Crystal record: YRh4Ga2Al (R-3m)

The starting structure is a calculated one from the Alexandria database (agm004792529).

We optimised the atoms and lattice with plane-wave r2SCAN in our DFT code, keeping the symmetry. For comparison we relaxed it with PBEsol (our DFT code) and the machine-learned potential MACE-MPA-0.

Computing times, on virtual CPUs of a shared AMD EPYC server
Method | k-points | One run
r2SCAN (our DFT code) | 11×11×11 | 1.8 min on 1 CPU
r2SCAN (VASP) | 11×11×11 | not given
PBEsol (our DFT code) | 11×11×11 | 60 s on 1 CPU
r2SCAN (our DFT code, second run) | 11×11×11 | 62 s on 1 CPU
HSE06 (our DFT code) | 10×10×10 | 45 s on 16 CPUs
HSE12s (our DFT code) | 10×10×10 | 64 s on 16 CPUs
MACE-MPA-0 | n/a | under 1 s on 1 CPU
One run is the wall time to compute the 8-atom cell from scratch, at fixed geometry with those k-points, plus any analysis of its bands, orbitals and charges, which differs between methods.

The density of states is a broadened average over interpolated bands, and can be 20% or more from the value at the Fermi level itself.

Formation energy (eV/atom): r2SCAN gives −0.893, PBEsol gives −0.843, MACE-MPA-0 gives −0.845
Volume per atom (Å³): r2SCAN gives 15.02, PBEsol gives 14.76, MACE-MPA-0 gives 15.34
Bulk modulus (GPa): PBEsol gives 168, MACE-MPA-0 gives 158
Density of states at E_F (states/eV per atom): r2SCAN gives 0.24, PBEsol gives 0.24
Shear modulus (GPa): PBEsol gives 63, MACE-MPA-0 gives 52
Debye temperature from elasticity (K): PBEsol gives 354, MACE-MPA-0 gives 323
Highest phonon at Γ (cm⁻¹): PBEsol gives 363, MACE-MPA-0 gives 331

It has no band gap in r2SCAN. It has none in HSE06 or HSE12s either.

At 0 K, PBEsol finds no imaginary vibration at the zone centre.

The crystal is trigonal, R-3m (No. 166, hexagonal axes), with a = 4.334 Å, c = 22.162 Å. Its sites are Al 3b (0, 0, 1/2); Ga 6c (0, 0, 0.2464); Y 3a (0, 0, 0); Rh 6c (0, 0, 0.1302), 6c (0, 0, 0.3888).